Crystal record: Sn2Si4CGe5 (Cm)

The starting structure is that of SiGe (F-43m), with 1/3 of the Si replaced by Sn and 1/6 of the Ge replaced by C in one ordered arrangement.

Method
r2SCAN: meta-GGA DFT (VASP), gave the structure
PBE: plane-wave DFT (VASP), relaxed for itself
PET-MAD-S 1.6: machine-learned potential, relaxed for itself

Computing times, on virtual CPUs of a shared server
Method | k-points | One run
r2SCAN (VASP) | 8×5×3 | not given
r2SCAN (GPAW) | 8×5×3 | 10 min on 8 CPUs
PBE (VASP) | 8×5×3 | not given
MS2 (GPAW) | 8×5×3 | 13 min on 8 CPUs
PET-MAD-S 1.6 | n/a | under 1 s on 1 CPU
One run is the wall time to compute the 12-atom cell from scratch, at fixed geometry with those k-points, plus any analysis of its bands, orbitals and charges, which differs between methods.

The density of states is a broadened average over interpolated bands, and can be 20% or more from the value at the Fermi level itself. The formation energy's elemental references include diamond-cubic C. The k-mesh alone can make changes of about 3% in the density of states, so its trend here is hardly resolved.

Properties
Property | r2SCAN | PBE | PET-MAD-S 1.6
Formation energy (eV/atom) | 0.253 | 0.256 | 0.241
Volume per atom (Å³) | 21.43 | 22.04 | 21.35
Bulk modulus (GPa) | n/a | n/a | 76
Density of states within 0.4 eV of E_F (states/eV per atom) | 0.10 | 0.13 | n/a

It has no band gap in r2SCAN.

Stability
At 0 K, PET-MAD-S 1.6 finds no imaginary vibration in a supercell of 48 atoms. In r2SCAN it is unstable against its elements.

Structure
The crystal is monoclinic, Cm (No. 8), with a = 20.521 Å, b = 3.881 Å, c = 6.845 Å, β = 109.4°. Its sites are C 2a (0.7974, 0, 0.482); Si 2a (0.9973, 0, 0.993), 2a (0.3262, 0, 0.629), 2a (0.5023, 0, 0.503), 2a (0.1652, 0, 0.835); Ge 2a (0.4530, 0, 0.779), 2a (0.1227, 0, 0.111), 2a (0.9639, 0, 0.297), 2a (0.2865, 0, 0.931), 2a (0.6240, 0, 0.638); Sn 2a (0.6815, 0, 0.356), 2a (0.8301, 0, 0.196).